Relaxed structures: BaSrHf2O6

Superlattices of BaSrHf2O6 and BaSrZr2O6 were built with (111) interfaces. Each has n planes of Hf and then n of Zr, and n was varied. Each stands free: its atoms and lattice relaxed, so the two kinds of layer share one in-plane lattice. The two pure crystals are given unstrained, in the same structure.

BaSrHfZrO6 (F-43m), 1 + 1 superlattice, unstable to distortion according to a learned potential, relaxed in PBEsol (VASP):
{"group": "F-43m", "cell": {"a": 8.289}, "sites": [["Ba", "4b", 0, 0, 0.5], ["Hf", "4d", 0.25, 0.25, 0.75], ["O", "24g", 0.0012, 0.25, 0.75], ["Sr", "4a", 0, 0, 0], ["Zr", "4c", 0.25, 0.25, 0.25]]}

BaSrHfZrO6 (R-3m), 2 + 2 superlattice, unstable to distortion according to a learned potential, relaxed in PBEsol (VASP):
{"group": "R-3m", "cell": {"a": 5.861, "c": 28.716}, "sites": [["Ba", "6c", 0, 0, 0.25], ["Hf", "6c", 0, 0, 0.3745], ["O", "9d", 0, 0.5, 0.5], ["O", "9e", 0, 0.5, 0], ["O", "18h", 0.002, 0.501, 0.2505], ["Sr", "3a", 0, 0, 0], ["Sr", "3b", 0, 0, 0.5], ["Zr", "6c", 0, 0, 0.1245]]}
